Crystal record: MgScHfFe (P4mm)

The starting structure is a calculated one from the Alexandria database (agm005195372).

How was it computed?
The geometry is from r2SCAN (our DFT code, 500 eV cutoff) under symmetry constraints. Single-point runs followed with the hybrid HSE06 (our DFT code) and the hybrid HSE12+SOC (our DFT code). Values from PBEsol (our DFT code) follow a separate relaxation.

Computing times, on virtual CPUs of a shared Intel Xeon server
Method | k-points | One run
r2SCAN (our DFT code) | 12×12×5 | 1.9 min on 1 CPU
r2SCAN (VASP) | 12×12×5 | not given
PBEsol (our DFT code) | 12×12×5 | 44 s on 1 CPU
mTASK (VASP) | 12×12×5 | not given
r2SCAN+rVV10 (our DFT code) | 12×12×5 | 56 s on 1 CPU
HSE06 (our DFT code) | 11×11×5 | 4.1 min on 6 CPUs
HSE12+SOC (our DFT code) | 11×11×5 | 9.7 min on 16 CPUs
PBEsol+DMFT (w2dynamics) | 12×12×4 | not given
One run is the wall time to compute the 4-atom cell from scratch, at fixed geometry with those k-points, plus any analysis of its bands, orbitals and charges, which differs between methods. DMFT's k-points and times are for primitive cells, which can have fewer atoms, and one run covers its bands and all the iterations of its loop.

The properties listed below are for a state with no moment on Fe. The Fermi velocity is from interpolated bands, which at times puts it 10 to 20% too low. HSE06 tends to make a metal's bands too wide and its moments too large, so a GGA is often nearer to measurement. HSE12+SOC tends to make a metal's bands too wide and its moments too large, so a GGA is often nearer to measurement. HSE12 is a refit of the screened hybrid HSE06, with more exact exchange. The density of states is a broadened average over interpolated bands, and can be 20% or more from the value at the Fermi level itself.

Where are the atoms?
data_MgScHfFe
_symmetry_space_group_name_H-M 'P4mm'
_symmetry_Int_Tables_number 99
_cell_length_a 3.066
_cell_length_b 3.066
_cell_length_c 8.209
_cell_angle_alpha 90
_cell_angle_beta 90
_cell_angle_gamma 90
loop_
_atom_site_label
_atom_site_fract_x
_atom_site_fract_y
_atom_site_fract_z
Mg1 0.5 0.5 0.6861
Sc1 0 0 0.0001
Fe1 0.5 0.5 0.1973
Hf1 0 0 0.3789

What is known of its stability?
At 0 K, PBEsol finds no imaginary vibration at the zone centre.

What does the calculation predict?
Property | Method and value
Formation energy (eV/atom) | r2SCAN gives 0.014, PBEsol gives −0.114
Volume per atom (Å³) | r2SCAN gives 19.29, PBEsol gives 18.75
Bulk modulus (GPa) | PBEsol gives 76
Density of states at E_F (states/eV per atom) | r2SCAN gives 0.67, HSE06 gives 0.55, PBEsol gives 0.75, HSE12+SOC gives 0.49
Highest phonon at Γ (cm⁻¹) | PBEsol gives 243
Mean Fermi velocity (10⁵ m/s) | r2SCAN gives 3.8, HSE06 gives 4.5, PBEsol gives 3.3, HSE12+SOC gives 4.8

It has no band gap in r2SCAN. It has none in HSE06 or HSE12+SOC either. Dynamical mean-field theory (PBEsol+DMFT in w2dynamics; U = 6.6 eV and J = 0.82 eV on Fe d) describes the paramagnet at 600 K. Such results depend on U and J. The paramagnet is a Fermi liquid. It has a mass enhancement of 1.2 and no large unscreened d moment.